Crystal record: Li2CaBr4 (C2/m)

The starting structure is a calculated one from the Alexandria database (agm003455102).

How was it computed?
PBEsol: plane-wave DFT (GPAW), gave the structure
HSE06: hybrid DFT (VASP), at the PBEsol geometry
PET-OMat-S: machine-learned potential, relaxed for itself

Computing times, on virtual CPUs of a shared Intel Xeon server
Method | k-points | One run
PBEsol (GPAW) | 7×7×4 | 2.5 min on 2 CPUs
r2SCAN (GPAW) | 7×7×4 | 5.1 min on 8 CPUs
r2SCANh (VASP) | 4×4×2 | not given
HSE06 (VASP) | 4×4×2 | not given
HSE06+BSE (VASP) | 6×6×4 | not given
PET-OMat-S | n/a | under 1 s on 1 CPU
One run is the wall time to compute the 7-atom cell from scratch, at fixed geometry with those k-points, plus any analysis of its bands, orbitals and charges, which differs between methods. The time of a method with +BSE in its name includes its semilocal bands and screening, but not the run whose gap it borrows.

The formation energy's elemental references include the Br2 molecule.

Where are the atoms?
data_Li2CaBr4
_symmetry_space_group_name_H-M 'C2/m'
_symmetry_Int_Tables_number 12
_cell_length_a 13.708
_cell_length_b 4.269
_cell_length_c 6.919
_cell_angle_alpha 90
_cell_angle_beta 106.28
_cell_angle_gamma 90
loop_
_atom_site_label
_atom_site_fract_x
_atom_site_fract_y
_atom_site_fract_z
Li1 0.3151 0 0.3876
Ca1 0 0 0
Br1 0.1298 0 0.4103
Br2 0.3763 0 0.0784

What does the calculation predict?
Band gap (eV): PBEsol gives 4.57, HSE06 gives 5.94
Formation energy (eV/atom): PBEsol gives −1.880, PET-OMat-S gives −1.891
Volume per atom (Å³): PBEsol gives 27.76, PET-OMat-S gives 30.15
Bulk modulus (GPa): PBEsol gives 8, PET-OMat-S gives 16
Harmonic-mean electron mass (m_e): PBEsol gives 0.357
Harmonic-mean hole mass (m_e): PBEsol gives 1.03

In PBEsol the gap is direct; the valence edge is mainly Br p; the conduction edge is mainly Br s. Local-orbital PBEsol+D3(BJ) in the program SIESTA has no result, as it relaxes the crystal to another structure. HLE17 in the program VASP has no result, as it failed a test of convergence. Excitons were added by the Bethe-Salpeter equation (HSE06+BSE, in VASP), on PBEsol bands moved rigidly to the gap of HSE06. In tests, such excitons' binding energies lay up to 35% above those of published calculations. The ions are held still. In a polar crystal their screening weakens the real binding, at times severalfold if it is well under 1 eV. The equation's k-mesh and limited bands can put its refractive index 5% off, or 10% near the absorption edge. HSE06's gap is often 1 to 3 eV too narrow in a wide-gap crystal, and about 1 eV in a thin film, which puts the excitons too low by as much, and an index up to 15% too high. In HSE06+BSE, the lowest direct exciton's binding energy is 0.75 eV, the lowest bright exciton's energy is 5.21 eV and the mean refractive index at 589 nm is 1.90. The binding energy counts from the smallest direct gap, and that exciton is dark or weak.

What is known of its stability?
At 0 K, PBEsol finds no imaginary vibration at the zone centre.